Relaxed structures: ScIn2GaO6

In ScIn2GaO6, every Sc atom was replaced by Al, Y, Lu or Bi. Each began in the structure of ScIn2GaO6, and the atoms and the lattice relaxed within its symmetry.

LuIn2GaO6 (R3), relaxed in PBE (doubtful):
{"group": "R3", "cell": {"a": 5.471, "c": 14.53}, "sites": [["Ga", "3a", 0, 0, 0.6469], ["In", "3a", 0, 0, 0.1415], ["In", "3a", 0, 0, 0.3562], ["Lu", "3a", 0, 0, 0.8624], ["O", "9b", 0.0067, 0.716, 0.7461], ["O", "9b", 0.009, 0.3772, 0.9182]]}

BiIn2GaO6 (R3), relaxed in PBE:
{"group": "R3", "cell": {"a": 5.574, "c": 14.6}, "sites": [["Bi", "3a", 0, 0, 0.1324], ["Ga", "3a", 0, 0, 0.3533], ["In", "3a", 0, 0, 0.6431], ["In", "3a", 0, 0, 0.8581], ["O", "9b", 0.0508, 0.6793, 0.9221], ["O", "9b", 0.0756, 0.3436, 0.4156]]}

AlIn2GaO6 (R3), held on the lattice of ScIn2GaO6, relaxed in PBE:
{"group": "R3", "cell": {"a": 5.399, "c": 14.363}, "sites": [["Al", "3a", 0, 0, 0.1508], ["Ga", "3a", 0, 0, 0.3582], ["In", "3a", 0, 0, 0.6428], ["In", "3a", 0, 0, 0.857], ["O", "9b", 0.0042, 0.7274, 0.2467], ["O", "9b", 0.0118, 0.3357, 0.7504]]}
